Relaxed structures: Cu2ZnSnSe4

In Cu2ZnSnSe4, one Sn atom in 5 was replaced by Sc, Zr or Re. All runs used one cell of 40 atoms, in which the atoms and the lattice relaxed.

Sc substituting for Sn in Cu2ZnSnSe4 (I-4), 1 in 5, relaxed in r2SCAN:
{"group": "I-4", "cell": {"a": 12.734, "c": 11.37}, "sites": [["Cu", "2a", 0, 0, 0], ["Cu", "2d", 0, 0.5, 0.75], ["Cu", "8g", 0.0974, 0.7977, 0.2506], ["Cu", "8g", 0.0996, 0.2997, 0.5007], ["Sc", "2c", 0, 0.5, 0.25], ["Se", "8g", 0.0421, 0.1506, 0.1192], ["Se", "8g", 0.0496, 0.6419, 0.8797], ["Se", "8g", 0.0502, 0.6571, 0.3811], ["Se", "8g", 0.0596, 0.1488, 0.6214], ["Se", "8g", 0.2395, 0.7495, 0.1211], ["Sn", "8g", 0.1003, 0.8002, 0.7491], ["Zn", "2b", 0, 0, 0.5], ["Zn", "8g", 0.1029, 0.3019, 0.0002]]}

Sc substituting for Sn in Cu2ZnSnSe4 (I-4), 1 in 5, relaxed in PBEsol:
{"group": "I-4", "cell": {"a": 12.632, "c": 11.307}, "sites": [["Cu", "2a", 0, 0, 0], ["Cu", "2d", 0, 0.5, 0.75], ["Cu", "8g", 0.0974, 0.7974, 0.2503], ["Cu", "8g", 0.0997, 0.2995, 0.5009], ["Sc", "2c", 0, 0.5, 0.25], ["Se", "8g", 0.0403, 0.1505, 0.1184], ["Se", "8g", 0.0495, 0.658, 0.3812], ["Se", "8g", 0.0497, 0.64, 0.8805], ["Se", "8g", 0.062, 0.1488, 0.6207], ["Se", "8g", 0.2377, 0.7494, 0.1202], ["Sn", "8g", 0.1, 0.8002, 0.7489], ["Zn", "2b", 0, 0, 0.5], ["Zn", "8g", 0.1028, 0.3018, 0.0002]]}

Sc substituting for Sn in Cu2ZnSnSe4 (I-4), 1 in 5, relaxed in r2SCAN+D3(BJ)-ATM:
{"group": "I-4", "cell": {"a": 12.677, "c": 11.323}, "sites": [["Cu", "2a", 0, 0, 0], ["Cu", "2d", 0, 0.5, 0.75], ["Cu", "8g", 0.0973, 0.7976, 0.2506], ["Cu", "8g", 0.0997, 0.2996, 0.5009], ["Sc", "2c", 0, 0.5, 0.25], ["Se", "8g", 0.0419, 0.1507, 0.119], ["Se", "8g", 0.0495, 0.6418, 0.8797], ["Se", "8g", 0.0501, 0.6572, 0.3814], ["Se", "8g", 0.0599, 0.1487, 0.6214], ["Se", "8g", 0.2393, 0.7496, 0.121], ["Sn", "8g", 0.1003, 0.8002, 0.749], ["Zn", "2b", 0, 0, 0.5], ["Zn", "8g", 0.1029, 0.3018, 0.0001]]}

Zr substituting for Sn in Cu2ZnSnSe4 (I-4), 1 in 5, relaxed in r2SCAN:
{"group": "I-4", "cell": {"a": 12.736, "c": 11.393}, "sites": [["Cu", "2a", 0, 0, 0], ["Cu", "2d", 0, 0.5, 0.75], ["Cu", "8g", 0.0988, 0.7998, 0.2498], ["Cu", "8g", 0.1003, 0.3003, 0.4999], ["Se", "8g", 0.042, 0.1501, 0.1199], ["Se", "8g", 0.0491, 0.6416, 0.8799], ["Se", "8g", 0.051, 0.6562, 0.3795], ["Se", "8g", 0.0591, 0.1497, 0.6199], ["Se", "8g", 0.2408, 0.7496, 0.1213], ["Sn", "8g", 0.0994, 0.7999, 0.7497], ["Zn", "2b", 0, 0, 0.5], ["Zn", "8g", 0.1014, 0.299, 0.9988], ["Zr", "2c", 0, 0.5, 0.25]]}

Zr substituting for Sn in Cu2ZnSnSe4 (I-4), 1 in 5, relaxed in PBEsol:
{"group": "I-4", "cell": {"a": 12.642, "c": 11.317}, "sites": [["Cu", "2a", 0, 0, 0], ["Cu", "2d", 0, 0.5, 0.75], ["Cu", "8g", 0.0989, 0.7996, 0.2498], ["Cu", "8g", 0.1003, 0.3004, 0.4997], ["Se", "8g", 0.0401, 0.15, 0.1192], ["Se", "8g", 0.0493, 0.6397, 0.8808], ["Se", "8g", 0.0505, 0.6573, 0.3795], ["Se", "8g", 0.0613, 0.1499, 0.619], ["Se", "8g", 0.2392, 0.7496, 0.1205], ["Sn", "8g", 0.0991, 0.7999, 0.7497], ["Zn", "2b", 0, 0, 0.5], ["Zn", "8g", 0.1013, 0.2992, 0.999], ["Zr", "2c", 0, 0.5, 0.25]]}

Zr substituting for Sn in Cu2ZnSnSe4 (I-4), 1 in 5, relaxed in r2SCAN+D3(BJ)-ATM:
{"group": "I-4", "cell": {"a": 12.68, "c": 11.345}, "sites": [["Cu", "2a", 0, 0, 0], ["Cu", "2d", 0, 0.5, 0.75], ["Cu", "8g", 0.0986, 0.7998, 0.25], ["Cu", "8g", 0.1003, 0.3003, 0.5], ["Se", "8g", 0.0418, 0.1502, 0.1198], ["Se", "8g", 0.0491, 0.6415, 0.88], ["Se", "8g", 0.0511, 0.6565, 0.3798], ["Se", "8g", 0.0593, 0.1496, 0.6198], ["Se", "8g", 0.2406, 0.7496, 0.1213], ["Sn", "8g", 0.0994, 0.7999, 0.7497], ["Zn", "2b", 0, 0, 0.5], ["Zn", "8g", 0.1014, 0.299, 0.9987], ["Zr", "2c", 0, 0.5, 0.25]]}

Re substituting for Sn in Cu2ZnSnSe4 (I-4), 1 in 5, spin-polarized, relaxed in r2SCAN:
{"group": "I-4", "cell": {"a": 12.683, "c": 11.343}, "sites": [["Cu", "2a", 0, 0, 0], ["Cu", "2d", 0, 0.5, 0.75], ["Cu", "8g", 0.098, 0.3018, 0.4947], ["Cu", "8g", 0.1, 0.7985, 0.2518], ["Re", "2c", 0, 0.5, 0.25], ["Se", "8g", 0.0408, 0.1502, 0.1211], ["Se", "8g", 0.0472, 0.6478, 0.3702], ["Se", "8g", 0.0493, 0.6406, 0.8817], ["Se", "8g", 0.0608, 0.1511, 0.6172], ["Se", "8g", 0.2428, 0.7509, 0.1208], ["Sn", "8g", 0.0977, 0.7996, 0.7506], ["Zn", "2b", 0, 0, 0.5], ["Zn", "8g", 0.101, 0.3018, 0.0032]]}

Re substituting for Sn in Cu2ZnSnSe4 (I-4), 1 in 5, spin-polarized, relaxed in PBEsol:
{"group": "I-4", "cell": {"a": 12.591, "c": 11.274}, "sites": [["Cu", "2a", 0, 0, 0], ["Cu", "2d", 0, 0.5, 0.75], ["Cu", "8g", 0.098, 0.3014, 0.4949], ["Cu", "8g", 0.1003, 0.7982, 0.2521], ["Re", "2c", 0, 0.5, 0.25], ["Se", "8g", 0.0385, 0.1504, 0.1206], ["Se", "8g", 0.0465, 0.6484, 0.3693], ["Se", "8g", 0.0495, 0.6382, 0.8828], ["Se", "8g", 0.063, 0.1511, 0.6163], ["Se", "8g", 0.2407, 0.7508, 0.1196], ["Sn", "8g", 0.0977, 0.7995, 0.7506], ["Zn", "2b", 0, 0, 0.5], ["Zn", "8g", 0.1006, 0.3016, 0.0028]]}

Re substituting for Sn in Cu2ZnSnSe4 (I-4), 1 in 5, spin-polarized, relaxed in r2SCAN+D3(BJ)-ATM:
{"group": "I-4", "cell": {"a": 12.622, "c": 11.295}, "sites": [["Cu", "2a", 0, 0, 0], ["Cu", "2d", 0, 0.5, 0.75], ["Cu", "8g", 0.098, 0.3016, 0.495], ["Cu", "8g", 0.0997, 0.7982, 0.252], ["Re", "2c", 0, 0.5, 0.25], ["Se", "8g", 0.0407, 0.1503, 0.121], ["Se", "8g", 0.0473, 0.6481, 0.3708], ["Se", "8g", 0.0493, 0.6406, 0.8818], ["Se", "8g", 0.061, 0.151, 0.6174], ["Se", "8g", 0.2425, 0.7508, 0.1209], ["Sn", "8g", 0.0978, 0.7996, 0.7506], ["Zn", "2b", 0, 0, 0.5], ["Zn", "8g", 0.1014, 0.3018, 0.0031]]}
